Relaxed structures: Pb2SSe

One point defect at a time was put into Pb2SSe: Se-on-S antisite (site 1 of 3); S vacancy (site 2 of 3); Pb vacancy (site 1 of 6). The perfect cell has 24 atoms. Its lattice was held, and the atoms relaxed.

A neutral Se-on-S antisite (site 1 of 3) in Pb2SSe (Pm), 24-atom cell, relaxed in PBEsol (our DFT code):
24
Lattice="-6.0186 -6.0201 -0.001 6.0186 -6.0201 -0.001 0 3.0116 8.9839" pbc="T T T"
Se -3.009 -6.023 0.018
Pb -3.009 -3.006 0.048
Pb -0.002 -6.015 0.073
Pb 0.002 0.005 0.074
Pb -0.003 -9.015 2.991
Pb -3.009 -6.004 3.04
S 0.001 -6.029 3.004
Pb 3.009 -5.995 3.001
S -3.009 -3.024 3.006
Pb 0.003 -2.994 2.992
S 3.009 -3.022 2.964
S -0.001 -0.009 3.005
Pb -0.043 -6.02 5.927
Pb -3.009 -3.048 5.925
Pb 3.009 -2.958 5.913
Pb 0.043 0 5.928
Se 0 -9.041 6.004
S -3.009 -6.03 5.988
Se 3.009 -6.03 5.998
Se 0 -3.021 6.005
Pb -3.009 -6.012 8.974
Se 0 -6.021 8.971
Se 3.009 -3.01 8.964
Se 0 -0.001 8.972

A neutral Se-on-S antisite (site 1 of 3) in Pb2SSe (Pm), 24-atom cell, relaxed in r2SCAN (VASP):
24
Lattice="-6.093 -6.1157 0.0044 6.093 -6.1157 0.0044 0 3.0513 9.0989" pbc="T T T"
Se -3.046 -6.121 0.028
Pb -3.046 -3.053 0.049
Pb -0.002 -6.11 0.08
Pb 0.002 0.006 0.076
Pb -0.004 -9.15 3.038
S -0.001 -6.138 3.046
S 3.046 -3.079 3.013
Pb 0.004 -3.035 3.034
S 0.001 -0.022 3.042
Pb -3.046 -6.094 3.085
Pb 3.046 -6.084 3.051
S -3.046 -3.086 3.053
Pb -0.042 -6.118 6.01
Pb -3.046 -3.094 6.002
Pb 3.046 -3.006 5.999
Pb 0.042 -0.002 6.006
Se 0 -9.191 6.079
S -3.046 -6.138 6.063
Se 3.046 -6.136 6.076
Se 0 -3.075 6.075
Pb -3.046 -6.114 9.103
Se -0.001 -6.126 9.097
Se 3.046 -3.067 9.09
Se 0.001 -0.011 9.093

A neutral S vacancy (site 2 of 3) in Pb2SSe (Pm), 24-atom cell, relaxed in PBEsol (our DFT code):
23
Lattice="-6.0186 -6.0201 -0.001 6.0186 -6.0201 -0.001 0 3.0116 8.9839" pbc="T T T"
Se -3.009 -6.045 0.04
Pb 3.009 -3.014 0.007
Pb 0.005 -6.01 0.095
Pb -0.005 0.011 0.096
Pb -0.012 -8.973 3.006
S -0.002 -6.057 3.011
Pb 3.009 -6.066 3.03
S -3.009 -2.968 2.98
Pb 0.012 -2.953 3.007
S 0.002 -0.036 3.012
Pb -3.009 -6.054 3.084
Pb 3.009 -2.983 5.782
Pb 0.012 -6.009 5.944
Pb -3.009 -3.002 5.939
Pb -0.012 0.011 5.945
Se -0.002 -9.034 6.001
S -3.009 -6.038 6.049
S 3.009 -6.018 5.952
Se 0.002 -3.014 6.002
Pb 3.009 -6.012 8.945
Se 3.009 -3.02 8.903
Se 0.002 -6.023 8.969
Se -0.002 -0.003 8.97

A neutral S vacancy (site 2 of 3) in Pb2SSe (Pm), 24-atom cell, relaxed in r2SCAN (VASP):
23
Lattice="-6.093 -6.1157 0.0044 6.093 -6.1157 0.0044 0 3.0513 9.0989" pbc="T T T"
Se 3.046 -6.179 0.005
Se -3.046 -6.202 0.084
Pb 0.007 -6.085 0.083
Pb 6.086 -6.085 0.083
Pb 3.046 -6.173 3.015
Pb 0.027 -9.005 3.062
Pb -3.046 -6.397 3.127
S -0.005 -6.236 3.067
Pb -0.027 -2.889 3.057
S -3.046 -2.81 3.053
S 0.005 -0.121 3.063
Pb 3.046 -2.873 5.758
Pb 0.054 -6.075 6.035
Pb -3.046 -2.957 5.995
Pb -0.054 0.041 6.031
Se -0.011 -9.196 6.094
S 3.046 -6.239 6.115
Se 0.011 -3.08 6.09
S -3.046 -6.242 6.159
Pb -3.046 -6.115 9.024
Pb 3.046 -6.115 9.049
Se 0.003 -6.147 9.098
Se -0.003 -0.031 9.093

A neutral Pb vacancy (site 1 of 6) in Pb2SSe (Pm), 24-atom cell, relaxed in PBEsol (our DFT code):
23
Lattice="-6.0186 -6.0201 -0.001 6.0186 -6.0201 -0.001 0 3.0116 8.9839" pbc="T T T"
Se 0 -3.053 0.025
Pb 0 -6.015 0.093
Pb 0 -9.086 3
Pb -3.074 -6.016 3.02
S 0 -6.003 2.954
Pb 3.074 -6.016 3.02
S -3.004 -3.022 2.976
Pb 0 -2.994 2.954
S 3.004 -3.022 2.976
S 0 0.004 3.13
Pb 0 -6.037 5.948
Pb -3.04 -2.998 5.948
Pb 3.04 -2.998 5.948
Pb 0 0.02 5.938
Se 0 -9.028 5.981
S -2.999 -6.023 5.985
S 2.999 -6.023 5.985
Se 0 -3.014 6.022
Se 0 -5.96 8.911
Pb -3.007 -6.017 8.969
Pb 3.007 -6.017 8.969
Se -2.931 -3.008 8.978
Se 2.931 -3.008 8.978

A neutral Pb vacancy (site 1 of 6) in Pb2SSe (Pm), 24-atom cell, relaxed in r2SCAN (VASP):
23
Lattice="-6.093 -6.1157 0.0044 6.093 -6.1157 0.0044 0 3.0513 9.0989" pbc="T T T"
Se -2.903 -6.129 0.007
Se 2.903 -6.129 0.007
Se 0 -3.172 0.04
Pb 0 -6.109 0.096
S 0 -6.037 2.928
S -3.044 -3.163 3.026
S 3.044 -3.163 3.026
Pb 0 -3.11 2.986
Pb 0 -9.297 3.066
Pb -3.112 -6.04 3.072
Pb 3.112 -6.04 3.072
S 0 0.068 3.179
Se 0 -9.172 6.048
Pb -3.074 -2.987 6.027
Pb 3.074 -2.987 6.027
Pb 0 0.027 6.001
S -3.036 -6.18 6.074
S 3.036 -6.18 6.074
Pb 0 -6.132 6.055
Se 0 -3.066 6.123
Se 0 -5.994 9.011
Pb -3.045 -6.112 9.093
Pb 3.045 -6.112 9.093
